Crystal record: CaYPt4Sn2 (P-6m2)

The starting structure is a calculated one from the Open Quantum Materials Database.

Method
Our DFT code relaxed the cell in r2SCAN, with our DFT code's soft PAW datasets, plane waves to 500 eV, Gaussian smearing of 0.1 eV. That geometry also served for the hybrid HSE06 (our DFT code). A copy was also relaxed with PBEsol (our DFT code) and the machine-learned potential PET-MAD-S 1.6.

Computing times, on virtual CPUs of a shared AMD EPYC server
Method | k-points | One run
r2SCAN (our DFT code) | 9×9×4 | 97 s on 1 CPU
r2SCAN (VASP) | 9×9×4 | not given
PBEsol (our DFT code) | 9×9×4 | 54 s on 1 CPU
r2SCAN+SOC (our DFT code) | 9×9×4 | 94 s on 2 CPUs
HSE06 (our DFT code) | 9×9×4 | 94 s on 8 CPUs
HISS (our DFT code) | 9×9×4 | 1.8 min on 8 CPUs
PET-MAD-S 1.6 | n/a | under 1 s on 1 CPU
One run is the wall time to compute the 8-atom cell from scratch, at fixed geometry with those k-points, plus any analysis of its bands, orbitals and charges, which differs between methods.

HSE06 tends to make a metal's bands too wide and its moments too large, so a GGA is often nearer to measurement. The density of states is a broadened average over interpolated bands, and can be 20% or more from the value at the Fermi level itself.

Structure
data_CaYPt4Sn2
_symmetry_space_group_name_H-M 'P-6m2'
_symmetry_Int_Tables_number 187
_cell_length_a 4.533
_cell_length_b 4.533
_cell_length_c 9.134
_cell_angle_alpha 90
_cell_angle_beta 90
_cell_angle_gamma 120
loop_
_atom_site_label
_atom_site_fract_x
_atom_site_fract_y
_atom_site_fract_z
Ca1 0.6667 0.3333 0
Y1 0 0 0.5
Sn1 0.3333 0.6667 0.2445
Pt1 0.6667 0.3333 0.3414
Pt2 0 0 0.1717

Properties
Property | r2SCAN | HSE06 | PBEsol | PET-MAD-S 1.6
Formation energy (eV/atom) | −0.958 | n/a | −0.892 | −0.959
Volume per atom (Å³) | 20.32 | n/a | 19.85 | 20.45
Bulk modulus (GPa) | n/a | n/a | 120 | 104
Density of states at E_F (states/eV per atom) | 0.48 | 0.41 | 0.52 | n/a
Shear modulus (GPa) | n/a | n/a | 46 | 46
Debye temperature from elasticity (K) | n/a | n/a | 242 | 242
Highest phonon at Γ (cm⁻¹) | n/a | n/a | 227 | 222

It has no band gap in r2SCAN. It has none in HSE06 or HISS either.

Stability
At 0 K, PBEsol finds no imaginary vibration at the zone centre.